Crystal record: Ba4Rh2AgAuN2 (I4/mmm)

Ba4Rh2AgAuN2 was derived from Ba2RhAgN (P4/mmm) by replacing 50% of the Ag by Au in an ordered pattern.

We optimised the atoms and lattice with plane-wave r2SCAN in our DFT code, keeping the symmetry. For comparison we relaxed it with the hybrid HSE06 (our DFT code), PBEsol (our DFT code) and the machine-learned potential PET-OMat-S.

Computing times, on virtual CPUs of a shared AMD EPYC server
Method | k-points | One run
r2SCAN (our DFT code) | 6×6×6 | 78 s on 1 CPU
r2SCAN (VASP) | 6×6×6 | not given
PBEsol (our DFT code) | 6×6×6 | 56 s on 1 CPU
mBEEF (VASP) | 6×6×6 | not given
LAK (VASP) | 6×6×6 | not given
HSE06 (our DFT code) | 6×6×6 | 85 s on 8 CPUs
PET-OMat-S | n/a | under 1 s on 1 CPU
PBEsol+DMFT (w2dynamics) | 6×6×6 | not given
One run is the wall time to compute the 10-atom cell from scratch, at fixed geometry with those k-points, plus any analysis of its bands, orbitals and charges, which differs between methods. DMFT's k-points and times are for primitive cells, which can have fewer atoms, and one run covers its bands and all the iterations of its loop.

HSE06 tends to make a metal's bands too wide and its moments too large, so a GGA is often nearer to measurement. The density of states is a broadened average over interpolated bands, and can be 20% or more from the value at the Fermi level itself.

The crystal is tetragonal, I4/mmm (No. 139), with a = 8.141 Å, c = 7.586 Å. Its sites are N 4d (0, 1/2, 1/4); Rh 4c (0, 1/2, 0); Au 2a (0, 0, 0); Ag 2b (0, 0, 1/2); Ba 8f (1/4, 1/4, 1/4).

Property | r2SCAN | HSE06 | PBEsol | PET-OMat-S
Formation energy (eV/atom) | −0.618 | −0.535 | −0.553 | −0.541
Volume per atom (Å³) | 25.14 | 25.15 | 24.14 | 25.89
Bulk modulus (GPa) | 63 | 61 | 66 | 56
Density of states within 0.4 eV of E_F (states/eV per atom) | 0.39 | 0.34 | 0.39 | n/a
Shear modulus (GPa) | 29 | 29 | 30 | 27
Debye temperature from elasticity (K) | 227 | 229 | 230 | 219

It has no band gap in r2SCAN. It has none in HSE06 either. Dynamical mean-field theory (PBEsol+DMFT in w2dynamics; U = 4.5 eV and J = 0.67 eV on Rh d; a static U of 6 eV on N p) describes the paramagnet at 600 K. Such results depend on U and J, and some true Mott insulators stay metals. The paramagnet is a Fermi liquid. It has a mass enhancement of 1.0 and no large unscreened d moment.

At 0 K, PBEsol finds no imaginary vibration at the zone centre.